Computed properties of HfTi3V8N4 (I4mm)

HfTi3V8N4 was modelled from TiV2N (P4/nmm) by replacing 25% of the Ti by Zr in an ordered pattern, then replacing Zr by Hf.

r2SCAN: meta-GGA DFT (VASP), gave the structure
PBEsol: plane-wave DFT (Quantum ESPRESSO), relaxed for itself
PET-OMat-S: machine-learned potential, relaxed for itself
BEEF-vdW: plane-wave DFT (VASP), at the r2SCAN geometry

Computing times, on virtual CPUs of a shared AMD EPYC server
Method | k-points | One run
r2SCAN (VASP) | 7×7×7 | not given
PBEsol (Quantum ESPRESSO) | 7×7×7 | 15 min on 8 CPUs
BEEF-vdW (VASP) | 7×7×7 | not given
PET-OMat-S | n/a | under 1 s on 1 CPU
One run is the wall time to compute the 16-atom cell from scratch, at fixed geometry with those k-points, plus any analysis of its bands, orbitals and charges, which differs between methods.

BEEF-vdW is a GGA with nonlocal correlation for dispersion forces, fitted with surface chemistry in mind. The density of states is a broadened average over interpolated bands, and can be 20% or more from the value at the Fermi level itself.

Property | Method and value
Formation energy (eV/atom) | r2SCAN gives −1.006, PBEsol gives −0.986, PET-OMat-S gives −0.895
Volume per atom (Å³) | r2SCAN gives 11.97, PBEsol gives 11.70, PET-OMat-S gives 12.12
Bulk modulus (GPa) | PET-OMat-S gives 197
Density of states within 0.4 eV of E_F (states/eV per atom) | r2SCAN gives 0.78, PBEsol gives 0.81, BEEF-vdW gives 0.86

It has no band gap in r2SCAN, and the states at the Fermi level are mainly V d.

At 0 K, PET-OMat-S finds no imaginary vibration in a supercell of 64 atoms.

Tetragonal, I4mm (No. 107), with a = 4.340 Å, c = 20.345 Å
N 2a (0, 0, 0.1977), 2a (0, 0, 0.6969), 4b (0, 1/2, 0.3015)
Hf 2a (0, 0, 0.8023)
Ti 2a (0, 0, 0.2992), 4b (0, 1/2, 0.1981)
V 2a (0, 0, 0.9627), 2a (0, 0, 0.4640), 4b (0, 1/2, 0.0374), 2a (0, 0, 0.1026), 2a (0, 0, 0.6020), 4b (0, 1/2, 0.3993)